Relaxed structures: K3NaCr2O8

In K3NaCr2O8, every Na atom was replaced by Li or Ag. Each began in the structure of K3NaCr2O8, and the atoms and the lattice relaxed within its symmetry.

K3AgCr2O8 (P-3m1), held on the lattice of K3NaCr2O8, relaxed in PBE (VASP):
{"group": "P-3m1", "cell": {"a": 5.95, "c": 7.625}, "sites": [["Ag", "1a", 0, 0, 0], ["Cr", "2d", "1/3", "2/3", 0.2766], ["K", "1b", 0, 0, 0.5], ["K", "2d", "1/3", "2/3", 0.8346], ["O", "2d", "1/3", "2/3", 0.4912], ["O", "6i", 0.1812, 0.3624, 0.2004]]}
